Co3Pd3Sb2 (P4mm)

Co3Pd3Sb2 was modelled from Co3Ni3Sb2 (P4mm; itself made from Ni3Fe by substitution) by replacing Ni by Pd.

Structure relaxed by PBEsol in the program Quantum ESPRESSO. Also run on that structure: SCAN (VASP). Relaxed separately: the machine-learned potential PET-OMat-S and LDA (VASP).

Computing times, on virtual CPUs of a shared server
Method | k-points | One run
PBEsol (Quantum ESPRESSO) | 10×10×5 | 2.2 min on 16 CPUs
LDA (VASP) | 10×10×5 | not given
SCAN (VASP) | 10×10×5 | not given
PET-OMat-S | n/a | under 1 s on 1 CPU
One run is the wall time to compute the 8-atom cell from scratch, at fixed geometry with those k-points, plus any analysis of its bands, orbitals and charges, which differs between methods.

The density of states is a broadened average over interpolated bands, and can be 20% or more from the value at the Fermi level itself. The spins were started parallel, and another order may lie lower.

Property | Method and value
Formation energy (eV/atom) | PBEsol gives −0.109, PET-OMat-S gives −0.116, LDA gives −0.156
Spin moment per atom (μB) | PBEsol gives 0.20, SCAN gives 0.62, LDA gives 0.16
Volume per atom (Å³) | PBEsol gives 14.06, PET-OMat-S gives 14.79, LDA gives 13.72
Bulk modulus (GPa) | PET-OMat-S gives 137
Density of states at E_F (states/eV per atom) | PBEsol gives 0.74, SCAN gives 0.59, LDA gives 0.73

It has no band gap in PBEsol, and the states at the Fermi level are mainly Co d. Local-orbital PBE in the program CP2K has no result, as it didn't converge within the allowed steps.

At 0 K, PET-OMat-S finds no imaginary vibration in a supercell of 32 atoms.

{"space_group": "P4mm (No. 99)", "abc_angstrom": [3.846, 3.846, 7.604], "angles": [90, 90, 90], "sites": [["Co", "2c", 0, 0.5, 0.2609], ["Co", "1b", 0.5, 0.5, 0.4797], ["Pd", "1b", 0.5, 0.5, 0.0159], ["Pd", "2c", 0, 0.5, 0.7388], ["Sb", "1a", 0, 0, 0.0227], ["Sb", "1a", 0, 0, 0.482]]}